Relaxed structures: GaAlO3

Biaxial strain was applied to GaAlO3 in the (100) plane. Positive strain is tensile. Indices refer to the conventional cell of the ordered crystal (Cm). The atoms and the rest of the lattice relaxed, so that the only stress is the imposed one.

GaAlO3 (Cm), -0.75% biaxial strain in the (100) plane, relaxed in PBEsol (VASP):
{"group": "Cm", "cell": {"a": 12.16, "b": 2.96, "c": 5.68, "beta": 103.5}, "sites": [["Al", "2a", 0.0917, 0, 0.796], ["Al", "2a", 0.1588, 0.5, 0.3145], ["Ga", "2a", 0.342, 0, 0.6829], ["Ga", "2a", 0.4127, 0.5, 0.2068], ["O", "2a", 0.002, 0.5, 0.2616], ["O", "2a", 0.0082, 0.5, 0.7472], ["O", "2a", 0.16, 0, 0.1078], ["O", "2a", 0.1697, 0, 0.5608], ["O", "2a", 0.3223, 0.5, 0.4298], ["O", "2a", 0.3327, 0.5, 0.8925]]}

GaAlO3 (Cm), -1.5% biaxial strain in the (100) plane, relaxed in PBEsol (VASP):
{"group": "Cm", "cell": {"a": 12.249, "b": 2.938, "c": 5.637, "beta": 103.16}, "sites": [["Al", "2a", 0.3408, 0, 0.6856], ["Al", "2a", 0.4094, 0.5, 0.2052], ["Ga", "2a", 0.0862, 0, 0.7921], ["Ga", "2a", 0.1583, 0.5, 0.3169], ["O", "2a", 0.1672, 0, 0.1055], ["O", "2a", 0.178, 0, 0.5712], ["O", "2a", 0.3301, 0.5, 0.4387], ["O", "2a", 0.3401, 0.5, 0.8938], ["O", "2a", 0.493, 0, 0.2535], ["O", "2a", 0.4968, 0, 0.7375]]}

GaAlO3 (Cm), -2.25% biaxial strain in the (100) plane, relaxed in PBEsol (VASP):
{"group": "Cm", "cell": {"a": 12.338, "b": 2.916, "c": 5.594, "beta": 102.83}, "sites": [["Al", "2a", 0.0895, 0, 0.7935], ["Al", "2a", 0.1596, 0.5, 0.3142], ["Ga", "2a", 0.3413, 0, 0.6833], ["Ga", "2a", 0.415, 0.5, 0.2091], ["O", "2a", 0.0045, 0.5, 0.2633], ["O", "2a", 0.0057, 0.5, 0.7459], ["O", "2a", 0.1599, 0, 0.1043], ["O", "2a", 0.1701, 0, 0.5617], ["O", "2a", 0.3217, 0.5, 0.4279], ["O", "2a", 0.3328, 0.5, 0.8967]]}

GaAlO3 (Cm), -2.25% biaxial strain in the (100) plane, other dimensions held, relaxed in PBEsol (VASP):
{"group": "Cm", "cell": {"a": 12.051, "b": 2.916, "c": 5.594, "beta": 103.51}, "sites": [["Al", "2a", 0.3401, 0, 0.686], ["Al", "2a", 0.4079, 0.5, 0.2047], ["Ga", "2a", 0.0874, 0, 0.7928], ["Ga", "2a", 0.1585, 0.5, 0.3156], ["O", "2a", 0.1715, 0, 0.1056], ["O", "2a", 0.177, 0, 0.5683], ["O", "2a", 0.3309, 0.5, 0.4414], ["O", "2a", 0.3369, 0.5, 0.8932], ["O", "2a", 0.493, 0, 0.2522], ["O", "2a", 0.4968, 0, 0.7403]]}
